Relaxed structures: Pb7S4Se3

The S and Se atoms of Pb7S4Se3 were arranged in different patterns on the sites that they share. All patterns used one cell of 14 atoms with 7 of these sites, and the atoms and the lattice relaxed.

Pb7S4Se3 (R-3m), R-3m order with 29% unlike pairs, relaxed in PBEsol (Quantum ESPRESSO):
{"group": "R-3m", "cell": {"a": 4.23, "c": 72.516}, "sites": [["Pb", "3a", 0, 0, 0], ["Pb", "6c", 0, 0, 0.1418], ["Pb", "6c", 0, 0, 0.2836], ["Pb", "6c", 0, 0, 0.4291], ["S", "6c", 0, 0, 0.0727], ["S", "6c", 0, 0, 0.2146], ["Se", "3b", 0, 0, 0.5], ["Se", "6c", 0, 0, 0.3582]]}

Pb7S4Se3 (R-3m), R-3m order with 29% unlike pairs, relaxed in AM05 (VASP):
{"group": "R-3m", "cell": {"a": 4.24, "c": 72.712}, "sites": [["Pb", "3a", 0, 0, 0], ["Pb", "6c", 0, 0, 0.1418], ["Pb", "6c", 0, 0, 0.2837], ["Pb", "6c", 0, 0, 0.4291], ["S", "6c", 0, 0, 0.0726], ["S", "6c", 0, 0, 0.2146], ["Se", "3b", 0, 0, 0.5], ["Se", "6c", 0, 0, 0.3581]]}

Pb7S4Se3 (R-3m), R-3m order with 29% unlike pairs, relaxed in PBE (SIESTA):
{"group": "R-3m", "cell": {"a": 4.334, "c": 74.406}, "sites": [["Pb", "3a", 0, 0, 0], ["Pb", "6c", 0, 0, 0.1418], ["Pb", "6c", 0, 0, 0.2836], ["Pb", "6c", 0, 0, 0.4291], ["S", "6c", 0, 0, 0.0727], ["S", "6c", 0, 0, 0.2146], ["Se", "3b", 0, 0, 0.5], ["Se", "6c", 0, 0, 0.3582]]}

Pb7S4Se3 (R-3m), R-3m order with 43% unlike pairs, relaxed in PBEsol (Quantum ESPRESSO):
{"group": "R-3m", "cell": {"a": 4.23, "c": 72.511}, "sites": [["Pb", "3b", 0, 0, 0.5], ["Pb", "6c", 0, 0, 0.0709], ["Pb", "6c", 0, 0, 0.2127], ["Pb", "6c", 0, 0, 0.3582], ["S", "6c", 0, 0, 0.1436], ["S", "6c", 0, 0, 0.2855], ["Se", "3a", 0, 0, 0], ["Se", "6c", 0, 0, 0.4291]]}

Pb7S4Se3 (R-3m), R-3m order with 43% unlike pairs, relaxed in AM05 (VASP):
{"group": "R-3m", "cell": {"a": 4.24, "c": 72.712}, "sites": [["Pb", "3a", 0, 0, 0], ["Pb", "6c", 0, 0, 0.1418], ["Pb", "6c", 0, 0, 0.2873], ["Pb", "6c", 0, 0, 0.4291], ["S", "6c", 0, 0, 0.2145], ["S", "6c", 0, 0, 0.3564], ["Se", "3b", 0, 0, 0.5], ["Se", "6c", 0, 0, 0.0709]]}

Pb7S4Se3 (R-3m), R-3m order with 43% unlike pairs, relaxed in PBE (SIESTA):
{"group": "R-3m", "cell": {"a": 4.335, "c": 74.398}, "sites": [["Pb", "3b", 0, 0, 0.5], ["Pb", "6c", 0, 0, 0.0709], ["Pb", "6c", 0, 0, 0.2127], ["Pb", "6c", 0, 0, 0.3582], ["S", "6c", 0, 0, 0.1436], ["S", "6c", 0, 0, 0.2855], ["Se", "3a", 0, 0, 0], ["Se", "6c", 0, 0, 0.4291]]}

Pb7S4Se3 (R3m), relaxed in PBEsol (Quantum ESPRESSO):
{"group": "R3m", "cell": {"a": 4.23, "c": 72.522}, "sites": [["Pb", "3a", 0, 0, 0.1415], ["Pb", "3a", 0, 0, 0.2835], ["Pb", "3a", 0, 0, 0.4289], ["Pb", "3a", 0, 0, 0.5707], ["Pb", "3a", 0, 0, 0.7125], ["Pb", "3a", 0, 0, 0.8579], ["Pb", "3a", 0, 0, 0.9962], ["S", "3a", 0, 0, 0.2143], ["S", "3a", 0, 0, 0.6399], ["S", "3a", 0, 0, 0.7852], ["S", "3a", 0, 0, 0.9271], ["Se", "3a", 0, 0, 0.0707], ["Se", "3a", 0, 0, 0.3544], ["Se", "3a", 0, 0, 0.4998]]}

Pb7S4Se3 (R3m), relaxed in AM05 (VASP):
{"group": "R3m", "cell": {"a": 4.241, "c": 72.715}, "sites": [["Pb", "3a", 0, 0, 0.1416], ["Pb", "3a", 0, 0, 0.2835], ["Pb", "3a", 0, 0, 0.4289], ["Pb", "3a", 0, 0, 0.5707], ["Pb", "3a", 0, 0, 0.7126], ["Pb", "3a", 0, 0, 0.858], ["Pb", "3a", 0, 0, 0.9963], ["S", "3a", 0, 0, 0.2142], ["S", "3a", 0, 0, 0.6399], ["S", "3a", 0, 0, 0.7851], ["S", "3a", 0, 0, 0.927], ["Se", "3a", 0, 0, 0.0707], ["Se", "3a", 0, 0, 0.3544], ["Se", "3a", 0, 0, 0.4997]]}

Pb7S4Se3 (R3m), relaxed in PBE (SIESTA):
{"group": "R3m", "cell": {"a": 4.335, "c": 74.398}, "sites": [["Pb", "3a", 0, 0, 0.0038], ["Pb", "3a", 0, 0, 0.142], ["Pb", "3a", 0, 0, 0.2875], ["Pb", "3a", 0, 0, 0.4293], ["Pb", "3a", 0, 0, 0.5711], ["Pb", "3a", 0, 0, 0.7165], ["Pb", "3a", 0, 0, 0.8584], ["S", "3a", 0, 0, 0.0729], ["S", "3a", 0, 0, 0.2148], ["S", "3a", 0, 0, 0.3601], ["S", "3a", 0, 0, 0.7857], ["Se", "3a", 0, 0, 0.5002], ["Se", "3a", 0, 0, 0.6456], ["Se", "3a", 0, 0, 0.9293]]}

Pb7S4Se3 (R-3m), R-3m order with 14% unlike pairs, relaxed in PBEsol (Quantum ESPRESSO):
{"group": "R-3m", "cell": {"a": 4.23, "c": 72.522}, "sites": [["Pb", "3a", 0, 0, 0], ["Pb", "6c", 0, 0, 0.1418], ["Pb", "6c", 0, 0, 0.2872], ["Pb", "6c", 0, 0, 0.4255], ["S", "6c", 0, 0, 0.0692], ["S", "6c", 0, 0, 0.3564], ["Se", "3b", 0, 0, 0.5], ["Se", "6c", 0, 0, 0.2163]]}

Pb7S4Se3 (R-3m), R-3m order with 14% unlike pairs, relaxed in AM05 (VASP):
{"group": "R-3m", "cell": {"a": 4.24, "c": 72.719}, "sites": [["Pb", "3b", 0, 0, 0.5], ["Pb", "6c", 0, 0, 0.0745], ["Pb", "6c", 0, 0, 0.2128], ["Pb", "6c", 0, 0, 0.3581], ["S", "6c", 0, 0, 0.1436], ["S", "6c", 0, 0, 0.4307], ["Se", "3a", 0, 0, 0], ["Se", "6c", 0, 0, 0.2838]]}

Pb7S4Se3 (R-3m), R-3m order with 14% unlike pairs, relaxed in PBE (SIESTA):
{"group": "R-3m", "cell": {"a": 4.335, "c": 74.392}, "sites": [["Pb", "3b", 0, 0, 0.5], ["Pb", "6c", 0, 0, 0.0745], ["Pb", "6c", 0, 0, 0.2128], ["Pb", "6c", 0, 0, 0.3582], ["S", "6c", 0, 0, 0.1436], ["S", "6c", 0, 0, 0.4308], ["Se", "3a", 0, 0, 0], ["Se", "6c", 0, 0, 0.2837]]}
